Relaxed structures: BaHfInGe2

In BaHfInGe2, every Ge atom was replaced by Si or Sn. Each began in the structure of BaHfInGe2, and the atoms and the lattice relaxed within its symmetry.

BaHfInSi2 (Cmmm), held on the lattice of BaHfInGe2, relaxed in PBE (VASP):
{"group": "Cmmm", "cell": {"a": 11.215, "b": 11.577, "c": 3.951}, "sites": [["Ba", "4h", 0.157, 0, 0.5], ["Hf", "4j", 0, 0.3549, 0.5], ["In", "4e", 0.25, 0.25, 0], ["Si", "4g", 0.1059, 0.5, 0], ["Si", "4i", 0, 0.1892, 0]]}
